Crystal record: ZnCrO3 (R-3)

This crystal was derived from CoMnO3 (R-3) by replacing Co by Zn, then replacing Mn by Cr.

Method
Structure relaxed by r2SCAN in our DFT code. Relaxed separately: the hybrid HSE06 (our DFT code) and PBEsol (our DFT code).

Computing times, on virtual CPUs of a shared AMD EPYC server
Method | k-points | One run
r2SCAN (our DFT code) | 8×8×8 | 1.9 min on 1 CPU
PBEsol (our DFT code) | 8×8×8 | 75 s on 1 CPU
r2SCAN+rVV10 (our DFT code) | 8×8×8 | 64 s on 1 CPU
HSE06 (our DFT code) | 8×8×8 | 49 s on 12 CPUs
PBEsol+DMFT (w2dynamics) | 8×8×8 | not given
One run is the wall time to compute the 10-atom cell from scratch, at fixed geometry with those k-points, plus any analysis of its bands, orbitals and charges, which differs between methods. DMFT's k-points and times are for primitive cells, which can have fewer atoms, and one run covers its bands and all the iterations of its loop.

A machine-learned potential finds that this structure, once disturbed, distorts and gains at least 6 meV per atom. HSE06 tends to make a metal's bands too wide and its moments too large, so a GGA is often nearer to measurement. Bulk ZnCrO3 was computed with parallel spins. At its relaxed geometry under PBEsol, the lower of two antiparallel starts ends about 25 meV per magnetic atom higher, and no other order was tried.

Structure
The crystal is trigonal (R-3). Its primitive cell in extended XYZ format, in Å:
10
Lattice="2.4905 1.4379 4.5655 -2.4905 1.4379 4.5655 0 -2.8757 4.5655" pbc="T T T"
O -0.663 1.502 5.629
O 0.663 -1.502 8.067
O 1.632 -0.177 5.629
O -1.632 0.177 8.067
O -0.969 -1.325 5.629
O 0.969 1.325 8.067
Cr 0 0 9
Cr 0 0 4.696
Zn 0 0 11.843
Zn 0 0 1.854

Properties
Property | Method and value
Formation energy (eV/atom) | r2SCAN gives −1.899, HSE06 gives −1.637, PBEsol gives −1.708
Spin moment per atom (μB) | r2SCAN gives 0.40, HSE06 gives 0.40, PBEsol gives 0.40
Volume per atom (Å³) | r2SCAN gives 9.81, HSE06 gives 9.85, PBEsol gives 9.72
Bulk modulus (GPa) | PBEsol gives 189

It has no band gap in r2SCAN, and the states at the Fermi level are mainly Cr d and O p. It has none in HSE06 either. GAM in the program VASP disagrees on the volume per atom, giving 10.55 Å³. Dynamical mean-field theory (PBEsol+DMFT in w2dynamics; U = 5.7 eV and J = 0.7 eV on Cr d; a static U of 8 eV on O p) describes the paramagnet at 600 K. Such results depend on U and J, and some true Mott insulators stay metals. The paramagnet is a metal whose quasiparticles are damped, so its mass enhancement is rough. It has a mass enhancement of 4.2 and unscreened d moments of up to 2.0 μB.

Stability
At 0 K, r2SCAN finds no imaginary vibration at the zone centre, though HSE06 finds it unstable, with imaginary vibration at the zone centre (down to 1290i cm⁻¹).